Relaxed structures: Mg7V

The amount of Na in Mg7V was varied, by putting it in place of one Mg atom (next to 12 Mg) in cells of 32 and 8 atoms. In each cell the atoms and the lattice relaxed.

Na substituting for Mg (next to 12 Mg) in Mg7V (Fm-3m), 3.57% Na, spin-polarized, not the ground state, relaxed in PBE (VASP):
{"group": "Pm-3m", "cell": {"a": 8.863}, "sites": [["Mg", "3d", 0, 0, 0.5], ["Mg", "12i", 0, 0.2492, 0.2492], ["Mg", "12j", 0.2475, 0.2475, 0.5], ["Na", "1b", 0.5, 0.5, 0.5], ["V", "1a", 0, 0, 0], ["V", "3c", 0, 0.5, 0.5]]}

Na substituting for Mg (next to 12 Mg) in Mg7V (Fm-3m), 14.3% Na, spin-polarized, not the ground state, relaxed in PBE (VASP):
{"group": "Fm-3m", "cell": {"a": 8.929}, "sites": [["Mg", "24d", 0, 0.25, 0.25], ["Na", "4b", 0, 0, 0.5], ["V", "4a", 0, 0, 0]]}
